Relaxed structures: Sr2CuO2I2

In a sheet of Sr2CuO2I2, every Cu atom was replaced by Fe or Co. Each began in the structure of Sr2CuO2I2, and the atoms and the in-plane lattice relaxed within its symmetry.

A sheet of Sr2CuO2I2, relaxed in PBEsol (GPAW):
7
Lattice="4.0019 0 0 0 4.0019 0 0 0 19.7566" pbc="T T F"
I 0 0 6.493
Sr 2.001 2.001 8.229
Cu 0 0 9.878
O 2.001 0 9.878
O 0 2.001 9.878
Sr 2.001 2.001 11.528
I 0 0 13.263

A sheet of Sr2FeO2I2, spin-polarized, relaxed in PBEsol (GPAW):
7
Lattice="4.058 0 0 0 4.058 0 0 0 19.8808" pbc="T T F"
I 0 0 6.662
Sr 2.029 2.029 8.328
Fe 0 0 9.94
O 2.029 0 9.94
O 0 2.029 9.94
Sr 2.029 2.029 11.553
I 0 0 13.219

A sheet of Sr2CoO2I2, spin-polarized, relaxed in PBEsol (GPAW):
7
Lattice="4.0313 0 0 0 4.0313 0 0 0 19.8469" pbc="T T F"
I 0 0 6.652
Sr 2.016 2.016 8.325
Co 0 0 9.923
O 2.016 0 9.923
O 0 2.016 9.923
Sr 2.016 2.016 11.522
I 0 0 13.195
